Relaxed structures: Fe5PtNi4

The amount of Mn in Fe5PtNi4 was varied, by putting it in place of one Fe atom (site 2 of 3) in cells of 20 and 10 atoms. In each cell the atoms and the lattice relaxed.

Fe5PtNi4 (P4/mmm), spin-polarized, relaxed in r2SCAN:
{"group": "P4/mmm", "cell": {"a": 2.58, "c": 17.715}, "sites": [["Fe", "1a", 0, 0, 0], ["Fe", "2g", 0, 0, 0.1941], ["Fe", "2g", 0, 0, 0.3885], ["Ni", "2h", 0.5, 0.5, 0.097], ["Ni", "2h", 0.5, 0.5, 0.291], ["Pt", "1d", 0.5, 0.5, 0.5]]}

Mn substituting for Fe (site 2 of 3) in Fe5PtNi4 (P4/mmm), 10% Mn, spin-polarized, relaxed in PBEsol:
{"group": "I4/mmm", "cell": {"a": 3.61, "c": 35.127}, "sites": [["Fe", "2b", 0, 0, 0.5], ["Fe", "4e", 0, 0, 0.0974], ["Fe", "4e", 0, 0, 0.1946], ["Fe", "4e", 0, 0, 0.3054], ["Fe", "4e", 0, 0, 0.4024], ["Mn", "2a", 0, 0, 0], ["Ni", "8g", 0, 0.5, 0.0491], ["Ni", "8g", 0, 0.5, 0.146], ["Pt", "4d", 0, 0.5, 0.25]]}

Mn substituting for Fe (site 2 of 3) in Fe5PtNi4 (P4/mmm), 20% Mn, spin-polarized, relaxed in PBEsol:
10
Lattice="2.5654 0 0 0 2.5654 0 0 0 17.4934" pbc="T T T"
Mn 0 0 0
Ni 1.283 1.283 1.724
Fe 0 0 3.414
Ni 1.283 1.283 5.105
Fe 0 0 6.805
Pt 1.283 1.283 8.747
Fe 0 0 10.688
Ni 1.283 1.283 12.388
Fe 0 0 14.079
Ni 1.283 1.283 15.77

Mn substituting for Fe (site 2 of 3) in Fe5PtNi4 (P4/mmm), 20% Mn, spin-polarized, relaxed in r2SCAN:
10
Lattice="2.6351 0 0 0 2.6351 0 0 0 17.3121" pbc="T T T"
Mn 0 0 0
Ni 1.318 1.318 1.726
Fe 0 0 3.372
Ni 1.318 1.318 5.031
Fe 0 0 6.727
Pt 1.318 1.318 8.656
Fe 0 0 10.585
Ni 1.318 1.318 12.281
Fe 0 0 13.94
Ni 1.318 1.318 15.586
